Hf2InTe4 (P2/m)

This crystal was modelled from Zr2InTe4 (P2/m) by replacing Zr by Hf.

We optimised the atoms and lattice with plane-wave r2SCAN in our DFT code, keeping the symmetry. For comparison we relaxed it with the hybrid HSE06 (our DFT code), PBEsol (our DFT code) and the machine-learned potential MACE-MPA-0.

Computing times, on virtual CPUs of a shared Intel Xeon server
Method | k-points | One run
r2SCAN (our DFT code) | 5×9×4 | 3.1 min on 1 CPU
r2SCAN (VASP) | 5×9×4 | not given
PBEsol (our DFT code) | 5×9×4 | 75 s on 1 CPU
r2SCAN+SOC (our DFT code) | 5×9×4 | 2.5 min on 4 CPUs
HISS (our DFT code) | 4×7×3 | 88 s on 4 CPUs
HSE06 (our DFT code) | 4×7×3 | 88 s on 4 CPUs
MACE-MPA-0 | n/a | under 1 s on 1 CPU
One run is the wall time to compute the 7-atom cell from scratch, at fixed geometry with those k-points, plus any analysis of its bands, orbitals and charges, which differs between methods.

HSE06 tends to make a metal's bands too wide and its moments too large, so a GGA is often nearer to measurement. The density of states is a broadened average over interpolated bands, and can be 20% or more from the value at the Fermi level itself.

The crystal is monoclinic (P2/m). Its primitive cell in fractional coordinates:
a, b, c = 6.936, 3.995, 8.56 Å; α, β, γ = 90°, 91.21°, 90°
Hf 0 0 0.5
Hf 0.5 0.5 0.5
In 0 0 0
Te 0.3293 0 0.296
Te 0.6707 0 0.704
Te 0.173 0.5 0.7052
Te 0.827 0.5 0.2948

Property | Method and value
Formation energy (eV/atom) | r2SCAN gives −0.791, HSE06 gives −0.811, PBEsol gives −0.649, MACE-MPA-0 gives −0.714
Volume per atom (Å³) | r2SCAN gives 33.88, HSE06 gives 33.91, PBEsol gives 31.76, MACE-MPA-0 gives 34.00
Bulk modulus (GPa) | r2SCAN gives 26, HSE06 gives 26, PBEsol gives 28, MACE-MPA-0 gives 24
Density of states at E_F (states/eV per atom) | r2SCAN gives 0.39, HSE06 gives 0.32, PBEsol gives 0.42
Shear modulus (GPa) | r2SCAN gives 17, HSE06 gives 17, PBEsol gives 18, MACE-MPA-0 gives 17
Debye temperature from elasticity (K) | r2SCAN gives 160, HSE06 gives 162, PBEsol gives 164, MACE-MPA-0 gives 159

It has no band gap in r2SCAN, and the states at the Fermi level are mainly Hf d. It has none in HISS or HSE06 either.

At 0 K, PBEsol finds no imaginary vibration at the zone centre.